Relaxed structures: In3Ga2PAs4

In In3Ga2PAs4, every In atom was replaced by Al or Sb. Each began in the structure of In3Ga2PAs4, and the atoms and the lattice relaxed within its symmetry.

In3Ga2PAs4 (R3m), relaxed in PBEsol (VASP):
{"group": "R3m", "cell": {"a": 4.155, "c": 51.045}, "sites": [["As", "3a", 0, 0, 0.0007], ["As", "3a", 0, 0, 0.1967], ["As", "3a", 0, 0, 0.4043], ["As", "3a", 0, 0, 0.8004], ["Ga", "3a", 0, 0, 0.4522], ["Ga", "3a", 0, 0, 0.8486], ["In", "3a", 0, 0, 0.052], ["In", "3a", 0, 0, 0.2484], ["In", "3a", 0, 0, 0.6483], ["P", "3a", 0, 0, 0.5985]]}

In3Ga2PAs4 (R3m), relaxed in PBE+D3(BJ) (CP2K):
{"group": "R3m", "cell": {"a": 4.183, "c": 51.403}, "sites": [["As", "3a", 0, 0, 0.1995], ["As", "3a", 0, 0, 0.5957], ["As", "3a", 0, 0, 0.8032], ["As", "3a", 0, 0, 0.9995], ["Ga", "3a", 0, 0, 0.1513], ["Ga", "3a", 0, 0, 0.5476], ["In", "3a", 0, 0, 0.3519], ["In", "3a", 0, 0, 0.7516], ["In", "3a", 0, 0, 0.9481], ["P", "3a", 0, 0, 0.4016]]}

Al3Ga2PAs4 (R3m), relaxed in PBEsol (VASP):
{"group": "R3m", "cell": {"a": 3.982, "c": 48.743}, "sites": [["Al", "3a", 0, 0, 0.3516], ["Al", "3a", 0, 0, 0.7485], ["Al", "3a", 0, 0, 0.9506], ["As", "3a", 0, 0, 0.001], ["As", "3a", 0, 0, 0.1996], ["As", "3a", 0, 0, 0.6002], ["As", "3a", 0, 0, 0.799], ["Ga", "3a", 0, 0, 0.1494], ["Ga", "3a", 0, 0, 0.5499], ["P", "3a", 0, 0, 0.4003]]}

Al3Ga2PAs4 (R3m), relaxed in PBE+D3(BJ) (CP2K):
{"group": "R3m", "cell": {"a": 3.99, "c": 48.851}, "sites": [["Al", "3a", 0, 0, 0.3516], ["Al", "3a", 0, 0, 0.7482], ["Al", "3a", 0, 0, 0.9509], ["As", "3a", 0, 0, 0.0012], ["As", "3a", 0, 0, 0.1995], ["As", "3a", 0, 0, 0.6007], ["As", "3a", 0, 0, 0.7985], ["Ga", "3a", 0, 0, 0.1491], ["Ga", "3a", 0, 0, 0.5501], ["P", "3a", 0, 0, 0.4001]]}

Sb3Ga2PAs4 (R3m), relaxed in PBE+D3(BJ) (CP2K) (doubtful: the cells may differ in a second way, such as a distortion that only some of them made, so their differences needn't come from the stated change):
{"group": "R3m", "cell": {"a": 4.037, "c": 51.119}, "sites": [["As", "3a", 0, 0, 0.0796], ["As", "3a", 0, 0, 0.3458], ["As", "3a", 0, 0, 0.5481], ["As", "3a", 0, 0, 0.9479], ["Ga", "3a", 0, 0, 0.2967], ["Ga", "3a", 0, 0, 0.899], ["P", "3a", 0, 0, 0.8125], ["Sb", "3a", 0, 0, 0.1722], ["Sb", "3a", 0, 0, 0.4416], ["Sb", "3a", 0, 0, 0.7066]]}
